Relaxed structures: CrRh2Sn

In CrRh2Sn, every Sn atom was replaced by Ge, In or Pb. Each began in the structure of CrRh2Sn, and the atoms and the lattice relaxed within its symmetry.

CrRh2Sn (I4/mmm), spin-polarized, relaxed in PBEsol (VASP):
{"group": "I4/mmm", "cell": {"a": 4.032, "c": 7.244}, "sites": [["Cr", "2a", 0, 0, 0], ["Rh", "4d", 0, 0.5, 0.25], ["Sn", "2b", 0, 0, 0.5]]}

CrRh2Sn (I4/mmm), spin-polarized, relaxed in LDA (GPAW):
{"group": "I4/mmm", "cell": {"a": 3.986, "c": 7.229}, "sites": [["Cr", "2a", 0, 0, 0], ["Rh", "4d", 0, 0.5, 0.25], ["Sn", "2b", 0, 0, 0.5]]}

CrRh2Ge (I4/mmm), spin-polarized, relaxed in LDA (GPAW):
{"group": "I4/mmm", "cell": {"a": 3.835, "c": 7.058}, "sites": [["Cr", "2a", 0, 0, 0], ["Ge", "2b", 0, 0, 0.5], ["Rh", "4d", 0, 0.5, 0.25]]}

CrRh2In (I4/mmm), spin-polarized, relaxed in LDA (GPAW):
{"group": "I4/mmm", "cell": {"a": 4.0, "c": 7.133}, "sites": [["Cr", "2a", 0, 0, 0], ["In", "2b", 0, 0, 0.5], ["Rh", "4d", 0, 0.5, 0.25]]}

CrRh2Pb (I4/mmm), spin-polarized, relaxed in LDA (GPAW):
{"group": "I4/mmm", "cell": {"a": 4.037, "c": 7.365}, "sites": [["Cr", "2a", 0, 0, 0], ["Pb", "2b", 0, 0, 0.5], ["Rh", "4d", 0, 0.5, 0.25]]}

CrRh2Pb (I4/mmm), held on the lattice of CrRh2Sn, spin-polarized, relaxed in PBEsol (VASP):
{"group": "I4/mmm", "cell": {"a": 4.032, "c": 7.244}, "sites": [["Cr", "2a", 0, 0, 0], ["Pb", "2b", 0, 0, 0.5], ["Rh", "4d", 0, 0.5, 0.25]]}

CrRh2Pb (I4/mmm), held on the lattice of CrRh2Sn, spin-polarized, relaxed in LDA (GPAW):
{"group": "I4/mmm", "cell": {"a": 3.986, "c": 7.229}, "sites": [["Cr", "2a", 0, 0, 0], ["Pb", "2b", 0, 0, 0.5], ["Rh", "4d", 0, 0.5, 0.25]]}
